Relaxed structures: ScSi2TaO8

In ScSi2TaO8, one Si atom in 6 (site 2 of 2) was replaced by Ga or Sb. All runs used one cell of 36 atoms, in which the atoms and the lattice relaxed.

Ga substituting for Si (site 2 of 2) in ScSi2TaO8 (I-4m2), 1 in 6, spin-polarized, relaxed in r2SCAN (VASP):
{"group": "I-4m2", "cell": {"a": 6.504, "c": 18.049}, "sites": [["Ga", "2d", 0, 0.5, 0.75], ["O", "8i", 0, 0.1906, 0.6079], ["O", "8i", 0, 0.1922, 0.2749], ["O", "8i", 0, 0.1938, 0.9444], ["O", "8i", 0, 0.3136, 0.8234], ["O", "8i", 0, 0.3182, 0.4784], ["O", "8i", 0, 0.3199, 0.1463], ["Sc", "2b", 0, 0, 0.5], ["Sc", "4e", 0, 0, 0.1637], ["Si", "2a", 0, 0, 0], ["Si", "4e", 0, 0, 0.3333], ["Si", "4f", 0, 0.5, 0.0836], ["Ta", "2c", 0, 0.5, 0.25], ["Ta", "4f", 0, 0.5, 0.5816]]}

Ga substituting for Si (site 2 of 2) in ScSi2TaO8 (I-4m2), 1 in 6, spin-polarized, relaxed in PBEsol (Quantum ESPRESSO):
{"group": "I-4m2", "cell": {"a": 6.493, "c": 18.009}, "sites": [["Ga", "2d", 0, 0.5, 0.75], ["O", "8i", 0, 0.1906, 0.6072], ["O", "8i", 0, 0.1923, 0.2743], ["O", "8i", 0, 0.194, 0.9438], ["O", "8i", 0, 0.3131, 0.8236], ["O", "8i", 0, 0.3175, 0.4789], ["O", "8i", 0, 0.3193, 0.1469], ["Sc", "2b", 0, 0, 0.5], ["Sc", "4e", 0, 0, 0.164], ["Si", "2a", 0, 0, 0], ["Si", "4e", 0, 0, 0.3334], ["Si", "4f", 0, 0.5, 0.0836], ["Ta", "2c", 0, 0.5, 0.25], ["Ta", "4f", 0, 0.5, 0.5817]]}

Sb substituting for Si (site 2 of 2) in ScSi2TaO8 (I-4m2), 1 in 6, spin-polarized, relaxed in r2SCAN (VASP):
{"group": "I-4m2", "cell": {"a": 6.523, "c": 18.326}, "sites": [["O", "8i", 0, 0.1903, 0.6061], ["O", "8i", 0, 0.1913, 0.2759], ["O", "8i", 0, 0.1941, 0.9463], ["O", "8i", 0, 0.3082, 0.8296], ["O", "8i", 0, 0.3196, 0.4773], ["O", "8i", 0, 0.3201, 0.1466], ["Sb", "2d", 0, 0.5, 0.75], ["Sc", "2b", 0, 0, 0.5], ["Sc", "4e", 0, 0, 0.1599], ["Si", "2a", 0, 0, 0], ["Si", "4e", 0, 0, 0.3351], ["Si", "4f", 0, 0.5, 0.0848], ["Ta", "2c", 0, 0.5, 0.25], ["Ta", "4f", 0, 0.5, 0.5767]]}

Sb substituting for Si (site 2 of 2) in ScSi2TaO8 (I-4m2), 1 in 6, spin-polarized, relaxed in PBEsol (Quantum ESPRESSO):
{"group": "I-4m2", "cell": {"a": 6.511, "c": 18.299}, "sites": [["O", "8i", 0, 0.1806, 0.3972], ["O", "8i", 0, 0.1811, 0.7278], ["O", "8i", 0, 0.1925, 0.0801], ["O", "8i", 0, 0.3059, 0.1956], ["O", "8i", 0, 0.3086, 0.5254], ["O", "8i", 0, 0.3095, 0.8553], ["Sb", "2a", 0, 0, 0], ["Sc", "2d", 0, 0.5, 0.75], ["Sc", "4f", 0, 0.5, 0.0901], ["Si", "2c", 0, 0.5, 0.25], ["Si", "4e", 0, 0, 0.3349], ["Si", "4f", 0, 0.5, 0.5852], ["Ta", "2b", 0, 0, 0.5], ["Ta", "4e", 0, 0, 0.1734]]}
